Relaxed structures: SnSi4Ge5

One point defect at a time was put into SnSi4Ge5: Ge vacancy (site 2 of 5); Li interstitial. The perfect cell has 30 atoms. Its lattice was held, and the atoms relaxed.

A neutral Ge vacancy (site 2 of 5) in SnSi4Ge5 (R3m), 30-atom cell, relaxed in r2SCAN:
29
Lattice="-5.9975 -3.4626 0 0 -6.9253 0 1.9992 1.1542 16.3736" pbc="T T T"
Sn -3.987 -6.919 0.078
Sn 0.006 -6.909 0.097
Sn -1.982 -3.466 0.097
Ge -4.157 -7.017 2.739
Ge 0.01 -6.721 2.77
Ge -1.817 -3.556 2.77
Si -1.994 -8.071 3.292
Si -3.989 -4.617 3.292
Si -0.022 -4.63 5.589
Ge -2.012 -8.085 5.691
Ge -4.01 -4.625 5.691
Si -4.055 -9.216 6.411
Si -1.972 -5.755 6.422
Si -0.013 -2.367 6.411
Ge -4.023 -9.224 8.85
Ge -0.005 -2.335 8.85
Ge -1.986 -5.763 8.856
Si -3.996 -6.924 9.645
Si -2.011 -3.461 9.641
Si -0.004 -0.011 9.641
Ge -3.991 -6.921 12.078
Ge -2.005 -3.459 12.07
Ge 0 -0.007 12.07
Si -3.998 -4.61 12.88
Si -0.002 -4.618 12.86
Si -1.993 -1.157 12.88
Ge -2.001 -8.071 15.279
Ge -3.992 -4.623 15.279
Ge 0.025 -4.602 15.26

A neutral Ge vacancy (site 2 of 5) in SnSi4Ge5 (R3m), 30-atom cell, relaxed in PBEsol (doubtful: it relaxed to a cell whose proportions differ from the given one's by over 8%):
29
Lattice="-5.9878 -3.4571 0 0 -6.9142 0 1.9959 1.1524 16.3663" pbc="T T T"
Sn -3.984 -6.91 0.137
Sn -0.001 -6.903 0.145
Sn -1.987 -3.463 0.145
Ge -4.228 -7.05 2.815
Ge 0.005 -6.629 2.83
Ge -1.747 -3.596 2.83
Si -1.992 -8.062 3.272
Si -3.986 -4.608 3.272
Si -0.012 -4.616 5.474
Ge -3.998 -4.614 5.675
Ge -2.003 -1.156 5.675
Si -4.054 -9.19 6.382
Si -1.949 -5.734 6.387
Si -0.006 -2.374 6.382
Ge -4.019 -9.205 8.825
Ge -1.975 -5.75 8.828
Ge -0.001 -2.335 8.825
Si -3.983 -6.909 9.628
Si -2.009 -3.452 9.621
Si -0.002 -0.014 9.621
Ge -3.983 -6.909 12.07
Ge -2.004 -3.453 12.056
Ge 0 -0.009 12.056
Si -3.992 -4.601 12.877
Si -0.005 -4.613 12.852
Si -1.989 -1.156 12.877
Ge -2.008 -8.056 15.285
Ge -3.989 -4.625 15.285
Ge 0.022 -4.597 15.262

A neutral Li interstitial in SnSi4Ge5 (R3m), 30-atom cell, relaxed in r2SCAN:
31
Lattice="-5.9975 -3.4626 0 0 -6.9253 0 1.9992 1.1542 16.3736" pbc="T T T"
Sn -3.965 -7.02 0.133
Sn -2 -3.498 0.133
Sn -0.035 -0.095 0.132
Ge -3.995 -7 2.771
Ge -1.998 -3.534 2.771
Ge 0 -0.075 2.769
Si -3.998 -4.69 3.507
Si 0.001 -4.691 3.507
Si -1.998 -1.228 3.513
Ge -3.999 -4.69 5.905
Ge 0.001 -4.693 5.905
Ge -1.997 -1.227 5.91
Si -2.001 -5.843 6.655
Si -3.997 -2.382 6.655
Si 0.001 -2.385 6.655
Ge -2.01 -5.839 9.053
Ge -3.988 -2.377 9.053
Ge 0 -2.396 9.053
Si -3.999 -7 9.816
Si -2 -3.537 9.816
Si -0.001 -0.075 9.753
Ge -0.001 -0.075 12.134
Ge -3.999 -7 12.217
Ge -2 -3.537 12.217
Si -3.988 -4.698 12.974
Si -0.001 -4.679 12.974
Si -2.011 -1.236 12.975
Li -0.001 -0.075 14.623
Ge -3.933 -4.73 15.382
Ge -0.001 -4.616 15.382
Ge -2.065 -1.267 15.383

A neutral Li interstitial in SnSi4Ge5 (R3m), 30-atom cell, relaxed in PBEsol (doubtful: it relaxed to a cell whose proportions differ from the given one's by over 8%):
31
Lattice="-5.9878 -3.4571 0 0 -6.9142 0 1.9959 1.1524 16.3663" pbc="T T T"
Sn -3.943 -7.016 0.139
Sn -1.996 -3.475 0.139
Sn -0.049 -0.103 0.138
Ge -3.989 -6.989 2.773
Ge -1.995 -3.528 2.773
Ge -0.001 -0.075 2.771
Si -3.992 -4.683 3.505
Si 0.001 -4.684 3.505
Si -1.995 -1.226 3.515
Ge -3.993 -4.682 5.903
Ge 0.001 -4.685 5.903
Ge -1.994 -1.225 5.91
Si -1.998 -5.834 6.651
Si -3.99 -2.378 6.651
Si 0.001 -2.382 6.651
Ge -2.009 -5.828 9.048
Ge -3.979 -2.372 9.048
Ge 0.001 -2.395 9.048
Si -0.001 -0.075 9.737
Si -3.992 -6.989 9.812
Si -1.996 -3.531 9.812
Ge -0.001 -0.075 12.12
Ge -3.992 -6.989 12.212
Ge -1.997 -3.532 12.212
Si -3.986 -4.689 12.966
Si -0.001 -4.676 12.966
Si -2.004 -1.231 12.967
Li 0 -0.074 14.621
Ge -3.913 -4.729 15.373
Ge 0 -4.593 15.373
Ge -2.074 -1.272 15.374
